Relaxed structures: CuS2

One point defect at a time was put into CuS2: S vacancy; Cu vacancy; S interstitial. The perfect cell has 24 atoms. Its lattice was held, and the atoms relaxed.

CuS2 (Pa-3), relaxed in PBE (Quantum ESPRESSO):
{"group": "Pa-3", "cell": {"a": 5.813}, "sites": [["Cu", "4a", 0, 0, 0], ["S", "8c", 0.1013, 0.6013, 0.8987]]}

A neutral S vacancy in CuS2 (Pa-3), 24-atom cell, relaxed in PBE (Quantum ESPRESSO):
{"group": "R3", "cell": {"a": 8.221, "c": 20.138}, "sites": [["Cu", "3a", 0, 0, 0.0015], ["Cu", "3a", 0, 0, 0.5009], ["Cu", "9b", 0.0124, 0.5061, 0.9984], ["Cu", "9b", 0.0189, 0.5074, 0.4985], ["S", "3a", 0, 0, 0.3025], ["S", "3a", 0, 0, 0.6929], ["S", "3a", 0, 0, 0.7943], ["S", "9b", 0.0293, 0.2579, 0.0716], ["S", "9b", 0.0311, 0.2731, 0.5655], ["S", "9b", 0.0934, 0.6989, 0.1036], ["S", "9b", 0.0998, 0.6954, 0.5986]]}

A neutral S vacancy in CuS2 (Pa-3), 24-atom cell, relaxed in PBEsol (SIESTA):
{"group": "R3", "cell": {"a": 8.068, "c": 19.763}, "sites": [["Cu", "3a", 0, 0, 0.0004], ["Cu", "3a", 0, 0, 0.5007], ["Cu", "9b", 0.01, 0.5036, 0.9999], ["Cu", "9b", 0.0142, 0.5057, 0.4991], ["S", "3a", 0, 0, 0.2987], ["S", "3a", 0, 0, 0.6933], ["S", "3a", 0, 0, 0.7973], ["S", "9b", 0.0257, 0.2686, 0.5656], ["S", "9b", 0.0265, 0.2585, 0.0697], ["S", "9b", 0.0931, 0.6942, 0.1028], ["S", "9b", 0.0966, 0.6931, 0.5995]]}

A neutral Cu vacancy in CuS2 (Pa-3), 24-atom cell, relaxed in PBE (Quantum ESPRESSO):
{"group": "R-3", "cell": {"a": 8.221, "c": 20.138}, "sites": [["Cu", "3a", 0, 0, 0], ["Cu", "9d", 0, 0.5, 0.5], ["Cu", "9e", 0, 0.5, 0], ["S", "6c", 0, 0, 0.2008], ["S", "6c", 0, 0, 0.3021], ["S", "18f", 0.0253, 0.2736, 0.5679], ["S", "18f", 0.0398, 0.2621, 0.0661]]}

A neutral S interstitial in CuS2 (Pa-3), 24-atom cell, relaxed in PBE (Quantum ESPRESSO):
25
Lattice="5.8134 0 5.8134 0 5.8134 5.8134 -5.8134 0 5.8134" pbc="T T T"
S -0.571 0.609 3.469
S -3.52 0.571 5.132
S 0.551 3.502 5.172
S 2.224 0.643 5.372
Cu -5.759 0.044 5.825
Cu 2.844 2.885 5.829
S -0.712 2.48 6.363
S 0.23 0.281 7.909
S -3.221 2.138 8.056
S 0.649 5.288 8.07
S 2.257 2.361 8.174
Cu 0.106 3.062 8.691
Cu 5.581 2.814 8.768
Cu -2.66 5.686 8.785
Cu 2.829 5.75 8.752
S -2.105 3.308 9.3
S 3.427 3.575 9.335
S -0.918 0.579 9.585
S 0.621 3.506 11.084
Cu -0.185 5.72 11.431
Cu 2.896 2.947 11.58
S -2.391 5.125 12.099
S -0.578 2.351 12.28
S 3.531 5.322 12.258
S 1.275 4.441 14.093

A neutral S interstitial in CuS2 (Pa-3), 24-atom cell, relaxed in PBEsol (SIESTA):
25
Lattice="5.7051 0 5.7051 0 5.7051 5.7051 -5.7051 0 5.7051" pbc="T T T"
S -0.549 0.59 3.405
S -3.469 0.597 5.052
S 0.573 3.453 5.077
S 2.167 0.606 5.217
Cu -5.652 0.024 5.709
Cu 2.8 2.814 5.724
S -0.717 2.441 6.27
S 0.241 0.328 7.684
S -3.225 2.095 7.918
S 0.648 5.126 7.904
S 2.241 2.261 8.017
Cu 5.509 2.752 8.615
Cu 0.087 2.965 8.575
Cu 2.792 5.628 8.595
Cu -2.63 5.666 8.618
S -2.113 3.296 9.173
S 3.411 3.502 9.179
S -0.868 0.669 9.399
S 0.608 3.442 10.862
Cu -0.197 5.586 11.196
Cu 2.819 2.895 11.373
S -2.343 5.032 11.928
S 3.484 5.18 12.02
S -0.594 2.269 12.063
S 1.258 4.371 13.792
